Computed properties of ZrIr4Zn (F-43m)

This crystal was built from ZrIr4In (F-43m; itself made from TmNi4In by substitution) by replacing In by Ga, then replacing Ga by Zn.

Method
Quantum ESPRESSO relaxed the cell in LDA, with GBRV 1.5 ultrasoft LDA pseudopotentials, cutoffs of 50 Ry for the orbitals and 400 Ry for the density, and Gaussian smearing of 0.1 eV. A copy was also relaxed with the machine-learned potential SevenNet-l3i5.

Computing times, on virtual CPUs of a shared server
Method | k-points | One run
LDA (Quantum ESPRESSO) | 9×9×9 | 98 s on 4 CPUs
SevenNet-l3i5 | n/a | under 1 s on 1 CPU
One run is the wall time to compute the 6-atom cell from scratch, at fixed geometry with those k-points, plus any analysis of its bands, orbitals and charges, which differs between methods.

A machine-learned potential finds that this structure, once disturbed, distorts and gains at least 70 meV per atom. The density of states is a broadened average over interpolated bands, and can be 20% or more from the value at the Fermi level itself.

Properties
Method | Formation energy (eV/atom) | Volume per atom (Å³) | Bulk modulus (GPa) | Density of states at E_F (states/eV per atom)
LDA | −0.268 | 15.72 | n/a | 0.78
SevenNet-l3i5 | −0.342 | 16.85 | 248 | n/a

It has no band gap in LDA, and the states at the Fermi level are mainly Ir d.

Stability
At 0 K, SevenNet-l3i5 finds a vibration that is very soft or unstable.

Structure
The crystal is cubic (F-43m). Its primitive cell in POSCAR format:
ZrIr4Zn
1.0
0 3.613 3.613
3.613 0 3.613
3.613 3.613 0
Zr Zn Ir
1 1 4
Direct
0.25 0.25 0.25
0.5 0.5 0.5
0.8745 0.8745 0.3766
0.3766 0.8745 0.8745
0.8745 0.8745 0.8745
0.8745 0.3766 0.8745